Relaxed structures: Sr2TiRuO6

In Sr2TiRuO6, one Sr atom in 8 was replaced by K, Ba or La. All runs used one cell of 40 atoms, in which the atoms and the lattice relaxed.

K substituting for Sr in Sr2TiRuO6 (Fm-3m), 1 in 8, spin-polarized, relaxed in r2SCAN:
{"group": "P-43m", "cell": {"a": 7.824}, "sites": [["K", "1b", 0.5, 0.5, 0.5], ["O", "12i", 0.0007, 0.2494, 0.7506], ["O", "12i", 0.2457, 0.2457, 0.501], ["Ru", "4e", 0.2499, 0.2499, 0.2499], ["Sr", "1a", 0, 0, 0], ["Sr", "3c", 0, 0.5, 0.5], ["Sr", "3d", 0, 0, 0.5], ["Ti", "4e", 0.2519, 0.2519, 0.7481]]}

K substituting for Sr in Sr2TiRuO6 (Fm-3m), 1 in 8, spin-polarized, relaxed in PBEsol:
{"group": "P-43m", "cell": {"a": 7.784}, "sites": [["K", "1b", 0.5, 0.5, 0.5], ["O", "12i", 0.0006, 0.2493, 0.7507], ["O", "12i", 0.2457, 0.2457, 0.5007], ["Ru", "4e", 0.2499, 0.2499, 0.2499], ["Sr", "1a", 0, 0, 0], ["Sr", "3c", 0, 0.5, 0.5], ["Sr", "3d", 0, 0, 0.5], ["Ti", "4e", 0.2517, 0.2517, 0.7483]]}

K substituting for Sr in Sr2TiRuO6 (Fm-3m), 1 in 8, spin-polarized, relaxed in HSE06:
{"group": "P-43m", "cell": {"a": 7.793}, "sites": [["K", "1b", 0.5, 0.5, 0.5], ["O", "12i", 0.0004, 0.2493, 0.7507], ["O", "12i", 0.2457, 0.2457, 0.5008], ["Ru", "4e", 0.2499, 0.2499, 0.2499], ["Sr", "1a", 0, 0, 0], ["Sr", "3c", 0, 0.5, 0.5], ["Sr", "3d", 0, 0, 0.5], ["Ti", "4e", 0.2519, 0.2519, 0.7481]]}

Ba substituting for Sr in Sr2TiRuO6 (Fm-3m), 1 in 8, spin-polarized, relaxed in r2SCAN:
{"group": "P-43m", "cell": {"a": 7.852}, "sites": [["Ba", "1b", 0.5, 0.5, 0.5], ["O", "12i", 0.0012, 0.249, 0.751], ["O", "12i", 0.2465, 0.2465, 0.5016], ["Ru", "4e", 0.2492, 0.2492, 0.2492], ["Sr", "1a", 0, 0, 0], ["Sr", "3c", 0, 0.5, 0.5], ["Sr", "3d", 0, 0, 0.5], ["Ti", "4e", 0.2485, 0.2485, 0.7515]]}

Ba substituting for Sr in Sr2TiRuO6 (Fm-3m), 1 in 8, spin-polarized, relaxed in PBEsol:
{"group": "P-43m", "cell": {"a": 7.81}, "sites": [["Ba", "1b", 0.5, 0.5, 0.5], ["O", "12i", 0.001, 0.2491, 0.7509], ["O", "12i", 0.2469, 0.2469, 0.5014], ["Ru", "4e", 0.2493, 0.2493, 0.2493], ["Sr", "1a", 0, 0, 0], ["Sr", "3c", 0, 0.5, 0.5], ["Sr", "3d", 0, 0, 0.5], ["Ti", "4e", 0.2486, 0.2486, 0.7514]]}

Ba substituting for Sr in Sr2TiRuO6 (Fm-3m), 1 in 8, spin-polarized, relaxed in HSE06:
{"group": "P-43m", "cell": {"a": 7.831}, "sites": [["Ba", "1b", 0.5, 0.5, 0.5], ["O", "12i", 0.0016, 0.2501, 0.7499], ["O", "12i", 0.2457, 0.2457, 0.5023], ["Ru", "4e", 0.2495, 0.2495, 0.2495], ["Sr", "1a", 0, 0, 0], ["Sr", "3c", 0, 0.5, 0.5], ["Sr", "3d", 0, 0, 0.5], ["Ti", "4e", 0.2484, 0.2484, 0.7516]]}

Ba substituting for Sr in Sr2TiRuO6 (Fm-3m), 1 in 8, spin-polarized, relaxed in HISS:
{"group": "P-43m", "cell": {"a": 7.803}, "sites": [["Ba", "1b", 0.5, 0.5, 0.5], ["O", "12i", 0.0017, 0.25, 0.75], ["O", "12i", 0.2456, 0.2456, 0.5024], ["Ru", "4e", 0.2495, 0.2495, 0.2495], ["Sr", "1a", 0, 0, 0], ["Sr", "3c", 0, 0.5, 0.5], ["Sr", "3d", 0, 0, 0.5], ["Ti", "4e", 0.2483, 0.2483, 0.7517]]}

La substituting for Sr in Sr2TiRuO6 (Fm-3m), 1 in 8, spin-polarized, relaxed in r2SCAN:
40
Lattice="-0.0043 0.0103 -7.8966 -0.0011 -7.8071 0.0104 -7.8061 -0.0011 -0.0044" pbc="T T T"
O -4.167 -5.814 -7.888
O -3.699 -1.975 -7.858
O -7.555 -5.874 -7.847
O -1.957 -4.11 -7.843
O -5.858 -0.19 -7.847
O -0.021 -7.773 -5.937
O -3.894 -7.73 -5.897
La -5.858 -5.842 -5.926
Sr -1.959 -5.846 -5.914
O -4.002 -3.966 -5.942
O -7.725 -3.931 -5.905
Sr -5.862 -1.946 -5.931
Sr -1.951 -1.931 -5.922
O -5.831 -7.539 -4.034
O -0.211 -5.851 -3.96
O -1.922 -3.684 -4.004
O -7.59 -1.944 -3.955
O -4.128 -1.947 -3.989
Ru -0.006 -7.797 -3.942
O -3.701 -5.845 -3.923
O -5.89 -4.155 -3.941
Ru -3.908 -3.9 -3.948
Ti -0.022 -3.884 -3.929
O -1.99 -0.206 -3.915
Ti -3.889 -0.005 -3.938
Sr -5.862 -5.857 -1.976
Sr -1.953 -5.848 -1.978
O -0.046 -3.901 -1.999
Sr -5.859 -1.949 -1.973
Sr -1.957 -1.948 -1.972
O -3.964 -0.028 -2.007
O -7.766 -7.789 -1.945
O -3.857 -3.875 -1.948
Ru -3.909 -7.806 0.005
O -1.958 -7.586 -0.032
Ru -7.806 -3.903 -0.003
Ti -3.894 -3.885 -0.019
O -5.861 -3.698 -0.039
O -0.214 -1.916 -0.001
Ti -0.014 -0.016 -0.019

La substituting for Sr in Sr2TiRuO6 (Fm-3m), 1 in 8, spin-polarized, relaxed in PBEsol:
40
Lattice="-0.011 0.02 -7.822 -0.0078 -7.7803 0.02 -7.7719 -0.0078 -0.011" pbc="T T T"
O -3.706 -1.943 -7.777
O -7.546 -5.834 -7.71
O -1.975 -4.071 -7.733
O -5.855 -0.16 -7.698
La -5.838 -5.809 -5.867
Sr -1.962 -5.823 -5.865
O -4.03 -3.961 -5.878
O -7.664 -3.852 -5.858
Sr -5.846 -1.937 -5.863
Sr -1.948 -1.92 -5.869
O -0.109 -0.028 -5.883
O -3.814 -7.698 -5.843
O -5.833 -7.524 -4.064
O -0.198 -5.811 -3.984
O -1.939 -3.681 -3.994
O -4.102 -1.922 -3.959
Ru -0.018 -7.768 -3.895
O -3.711 -5.841 -3.876
O -5.854 -4.129 -3.869
Ru -3.897 -3.884 -3.907
Ti -0.026 -3.867 -3.891
O -7.576 -1.955 -3.862
Ti -3.876 -0.003 -3.907
O -1.966 -0.187 -3.809
Sr -5.841 -5.834 -1.951
Sr -1.949 -5.828 -1.973
O -0.087 -3.948 -1.965
Sr -1.957 -1.948 -1.954
O -4.014 -0.036 -1.981
O -7.668 -7.71 -1.935
O -3.811 -3.853 -1.938
Sr -5.835 -1.944 -1.943
O -1.939 -7.576 -0.095
O -5.822 -3.708 -0.072
O -0.197 -1.927 -0.061
O -4.138 -5.825 0.005
Ti -3.881 -3.877 -0.016
Ru -0.005 -3.886 0.005
Ru -3.889 -0.003 -0.009
Ti -0.015 -0.015 -0.014

La substituting for Sr in Sr2TiRuO6 (Fm-3m), 1 in 8, spin-polarized, relaxed in HSE06:
40
Lattice="-0.0044 0.0094 -7.877 -0.0015 -7.7819 0.0096 -7.7801 -0.0015 -0.0045" pbc="T T T"
O -4.154 -5.789 -7.868
O -7.53 -5.864 -7.821
O -1.942 -4.095 -7.814
O -3.69 -1.981 -7.832
O -5.828 -0.188 -7.831
O -3.888 -7.699 -5.879
O -0.014 -7.748 -5.928
La -5.839 -5.824 -5.911
Sr -1.952 -5.829 -5.899
O -4.006 -3.962 -5.932
O -7.685 -3.925 -5.887
Sr -5.842 -1.941 -5.919
Sr -1.943 -1.923 -5.909
O -5.805 -7.516 -4.027
O -0.207 -5.843 -3.951
O -1.905 -3.677 -4.008
O -4.111 -1.951 -3.982
Ru -0.006 -7.771 -3.935
O -3.693 -5.816 -3.912
O -5.878 -4.141 -3.926
Ru -3.897 -3.889 -3.942
Ti -0.023 -3.873 -3.919
O -7.569 -1.929 -3.946
O -1.995 -0.202 -3.911
Ti -3.876 -0.005 -3.926
Sr -5.844 -5.839 -1.97
Sr -1.947 -5.83 -1.972
O -0.055 -3.888 -2.003
Sr -5.84 -1.942 -1.969
Sr -1.951 -1.942 -1.969
O -3.95 -0.031 -2.011
O -7.745 -7.761 -1.933
O -3.832 -3.862 -1.935
O -5.851 -3.688 -0.05
Ru -3.897 -7.78 0.007
O -1.961 -7.565 -0.029
Ru -7.779 -3.891 -0.001
Ti -3.881 -3.872 -0.022
O -0.21 -1.899 -0.002
Ti -0.013 -0.016 -0.02

La substituting for Sr in Sr2TiRuO6 (Fm-3m), 1 in 8, spin-polarized, relaxed in HISS:
40
Lattice="-0.0054 0.0091 -7.8506 -0.0019 -7.7578 0.0093 -7.7564 -0.0019 -0.0055" pbc="T T T"
O -7.527 -5.848 -7.791
O -1.94 -4.067 -7.795
O -3.695 -1.976 -7.804
O -5.811 -0.17 -7.793
O -3.867 -7.675 -5.857
O -0.025 -7.733 -5.909
La -5.826 -5.808 -5.897
Sr -1.947 -5.81 -5.886
O -3.987 -3.952 -5.913
O -7.671 -3.904 -5.865
Sr -5.825 -1.936 -5.9
Sr -1.937 -1.919 -5.892
O -5.788 -7.506 -4.022
O -1.899 -3.674 -3.987
O -4.09 -1.946 -3.971
Ru -0.007 -7.749 -3.922
O -3.693 -5.797 -3.898
O -0.195 -5.827 -3.947
O -5.861 -4.118 -3.919
Ru -3.885 -3.876 -3.929
Ti -0.023 -3.86 -3.906
O -7.556 -1.923 -3.927
O -1.99 -0.193 -3.887
Ti -3.865 -0.006 -3.914
Sr -5.826 -5.819 -1.963
Sr -1.942 -5.811 -1.966
O -0.048 -3.883 -1.999
Sr -5.823 -1.938 -1.957
Sr -1.945 -1.937 -1.959
O -3.947 -0.033 -2.007
O -7.712 -7.73 -1.926
O -3.827 -3.847 -1.929
Ru -3.884 -7.757 0.005
O -1.955 -7.557 -0.039
O -4.119 -5.78 0.004
Ti -3.869 -3.861 -0.022
Ru -0.001 -3.877 0.003
O -5.832 -3.695 -0.042
O -0.193 -1.89 -0.011
Ti -0.014 -0.016 -0.02
